Computed properties of TaCoSi (F-43m)

TaCoSi was built from MoCoSi (F-43m; itself made from CoSi2 by substitution) by replacing Mo by W, then replacing W by Ta.

Method
We optimised the atoms and lattice with plane-wave r2SCAN in VASP, keeping the symmetry. For comparison we relaxed it with PBEsol (Quantum ESPRESSO), the machine-learned potential SevenNet-l3i5 and LDA (GPAW).

Computing times, on virtual CPUs of a shared Intel Xeon server
Method | k-points | One run
r2SCAN (VASP) | 11×11×11 | not given
r2SCAN (GPAW) | 11×11×11 | 88 s on 2 CPUs
PBEsol (Quantum ESPRESSO) | 11×11×11 | not given
LDA (GPAW) | 11×11×11 | 31 s on 2 CPUs
r2SCAN+rVV10 (VASP) | 11×11×11 | not given
SevenNet-l3i5 | n/a | under 1 s on 1 CPU
One run is the wall time to compute the 3-atom cell from scratch, at fixed geometry with those k-points, plus any analysis of its bands, orbitals and charges, which differs between methods.

The properties listed below are for a state with no moment on Co.

Properties
Property | Method and value
Band gap (eV) | r2SCAN gives 1.44, PBEsol gives 1.25, LDA gives 1.24
Formation energy (eV/atom) | r2SCAN gives −0.622, PBEsol gives −0.674, SevenNet-l3i5 gives −0.471, LDA gives −0.737
Volume per atom (Å³) | r2SCAN gives 14.58, PBEsol gives 14.41, SevenNet-l3i5 gives 15.10, LDA gives 14.14
Bulk modulus (GPa) | SevenNet-l3i5 gives 173
Harmonic-mean electron mass (m_e) | r2SCAN gives 1.491, PBEsol gives 1.487, LDA gives 1.449
Harmonic-mean hole mass (m_e) | LDA gives 0.65
Shear modulus (GPa) | SevenNet-l3i5 gives 32
Debye temperature from elasticity (K) | SevenNet-l3i5 gives 247

In r2SCAN the gap is indirect; the valence edge is mainly Co d; the conduction edge is mainly Co d. Local-orbital PBEsol in the program CP2K disagrees on the shear modulus, giving 123 GPa.

Stability
At 0 K, PBEsol finds no imaginary vibration at the zone centre.

Structure
The crystal is cubic, F-43m (No. 216), with a = 5.593 Å. Its sites are Si 4c (1/4, 1/4, 1/4); Co 4a (0, 0, 0); Ta 4d (1/4, 1/4, 3/4).